Relaxed structures: LuNi2B2C

In LuNi2B2C, every Lu atom was replaced by La or Er. Each began in the structure of LuNi2B2C, and the atoms and the lattice relaxed within its symmetry.

ErNi2B2C (I4/mmm), spin-polarized, relaxed in PBEsol (VASP):
{"group": "I4/mmm", "cell": {"a": 3.489, "c": 10.309}, "sites": [["B", "4e", 0, 0, 0.3558], ["C", "2b", 0, 0, 0.5], ["Er", "2a", 0, 0, 0], ["Ni", "4d", 0, 0.5, 0.25]]}

LaNi2B2C (I4/mmm), held on the lattice of LuNi2B2C, relaxed in PBEsol (VASP):
{"group": "I4/mmm", "cell": {"a": 3.431, "c": 10.471}, "sites": [["B", "4e", 0, 0, 0.3566], ["C", "2b", 0, 0, 0.5], ["La", "2a", 0, 0, 0], ["Ni", "4d", 0, 0.5, 0.25]]}
